Relaxed structures: ReSeTe

In ReSeTe, every Re atom was replaced by Mo, Ta, W or Pt. Each began in the structure of ReSeTe, and the atoms and the lattice relaxed within its symmetry.

ReSeTe (P-6m2), unstable to distortion according to a learned potential, relaxed in rev-vdW-DF2 (VASP):
{"group": "P-6m2", "cell": {"a": 3.464, "c": 13.156}, "sites": [["Re", "1b", 0, 0, 0.5], ["Re", "1e", "2/3", "1/3", 0], ["Se", "2g", 0, 0, 0.1183], ["Te", "2i", "2/3", "1/3", 0.3612]]}

MoSeTe (P-6m2), relaxed in rev-vdW-DF2 (VASP):
{"group": "P-6m2", "cell": {"a": 3.416, "c": 13.544}, "sites": [["Mo", "1b", 0, 0, 0.5], ["Mo", "1e", "2/3", "1/3", 0], ["Se", "2g", 0, 0, 0.1211], ["Te", "2i", "2/3", "1/3", 0.3625]]}

TaSeTe (P-6m2), relaxed in rev-vdW-DF2 (VASP):
{"group": "P-6m2", "cell": {"a": 3.542, "c": 13.485}, "sites": [["Se", "2g", 0, 0, 0.1223], ["Ta", "1b", 0, 0, 0.5], ["Ta", "1e", "2/3", "1/3", 0], ["Te", "2i", "2/3", "1/3", 0.3593]]}

PtSeTe (P-6m2), unstable to distortion according to a learned potential, relaxed in rev-vdW-DF2 (VASP):
{"group": "P-6m2", "cell": {"a": 3.726, "c": 11.568}, "sites": [["Pt", "1b", 0, 0, 0.5], ["Pt", "1e", "2/3", "1/3", 0], ["Se", "2g", 0, 0, 0.1263], ["Te", "2i", "2/3", "1/3", 0.3557]]}

WSeTe (P-6m2), held on the lattice of ReSeTe, relaxed in rev-vdW-DF2 (VASP):
{"group": "P-6m2", "cell": {"a": 3.464, "c": 13.155}, "sites": [["Se", "2g", 0, 0, 0.1237], ["Te", "2i", "2/3", "1/3", 0.3597], ["W", "1b", 0, 0, 0.5], ["W", "1e", "2/3", "1/3", 0]]}
